Relaxed structures: MgSiN2

One point defect at a time was put into MgSiN2: N vacancy; Si vacancy; Mg-on-Si antisite. The perfect cell has 32 atoms. Its lattice was held, and the atoms relaxed.

A neutral Si vacancy in MgSiN2 (I-42d), 32-atom cell, spin-polarized, relaxed in PBEsol (VASP):
{"group": "I-4", "cell": {"a": 6.517, "c": 15.988}, "sites": [["Mg", "4e", 0, 0, 0.2467], ["Mg", "4f", 0, 0.5, 0.5094], ["Mg", "8g", 0.2447, 0.2484, 0.124], ["N", "8g", 0.0258, 0.2272, 0.4419], ["N", "8g", 0.0281, 0.7579, 0.673], ["N", "8g", 0.0291, 0.7175, 0.187], ["N", "8g", 0.0332, 0.2144, 0.9369], ["Si", "2a", 0, 0, 0], ["Si", "2b", 0, 0, 0.5], ["Si", "2c", 0, 0.5, 0.25], ["Si", "8g", 0.2413, 0.7429, 0.1217]]}
